Crystal record: Cu4Cd2Si2Te3S5 (Pm)

Cu4Cd2Si2Te3S5 was built from Cu2CdSiS4 (Pmn21) by replacing 37.5% of the S by Te in an ordered pattern.

How was it computed?
VASP relaxed the cell in HSE06, with PBE PAW potentials (Si, S, Cu, Cd, Te_GW), a 500 eV cutoff, Gaussian smearing of 0.02 eV, 25% exact exchange screened at 0.2 1/Å, and energies, forces and stresses corrected to twice the k-points along each axis by r2SCAN's change. A copy was also relaxed with r2SCAN (VASP).

Computing times, on virtual CPUs of a shared AMD EPYC server
Method | k-points | One run
HSE06 (VASP) | 2×2×2 | 6.8 min on 16 CPUs
r2SCAN (VASP) | 3×4×4 | 3.3 min on 16 CPUs
HSE12s (VASP) | 2×2×2 | 6.2 min on 12 CPUs
One run is the wall time to compute the 16-atom cell from scratch, at fixed geometry with those k-points, plus any analysis of its bands, orbitals and charges, which differs between methods. Semilocal runs correct the energies, forces and stresses of HSE06 (VASP) for a coarse k-mesh, and a single run's time leaves them out.

Spin-orbit coupling is left out of the properties listed below, though the crystal holds Te. The formation energy's elemental references include the S8 molecule. The HSE06 k-mesh is coarse, which can put its gap about 0.1 eV off.

Where are the atoms?
The crystal is monoclinic (Pm). Its primitive cell in extended XYZ format, in Å:
16
Lattice="7.9936 0 0 0 6.7611 0.0131 0 0.013 6.6575" pbc="T T T"
Si 0 2.045 0.202
Si 3.997 4.552 3.547
Te 0 4.469 0.75
Te 0 1.885 4.36
Te 3.997 4.724 1.057
S 3.997 2.448 4.048
S 1.79 1.072 0.914
S 2.292 5.684 4.222
S 6.203 1.072 0.914
S 5.701 5.684 4.222
Cu 2.017 5.799 6.504
Cu 2.212 1.104 3.233
Cu 5.976 5.799 6.504
Cu 5.781 1.104 3.233
Cd 0 4.554 3.548
Cd 3.997 2.2 6.621

What does the calculation predict?
Property | HSE06 | r2SCAN
Band gap (eV) | 1.15 | 0.56
Formation energy (eV/atom) | −0.464 | −0.437
Volume per atom (Å³) | 22.49 | 22.19

In HSE06 the gap is direct; the valence edge is mainly Te p and Cu d. Local-orbital LDA in the program GPAW disagrees on the band gap, giving 0.03 eV. PBEsol in the program Quantum ESPRESSO disagrees on the band gap, giving 0.20 eV.

What is known of its stability?
At 0 K, the machine-learned potential SevenNet-l3i5+D3(BJ) finds no imaginary vibration in a supercell of 64 atoms. Its HSE06 energy of mixing from Cu2CdSiS4 and Cu2CdSiTe4 in the Pmn21 structure is +57 meV/atom.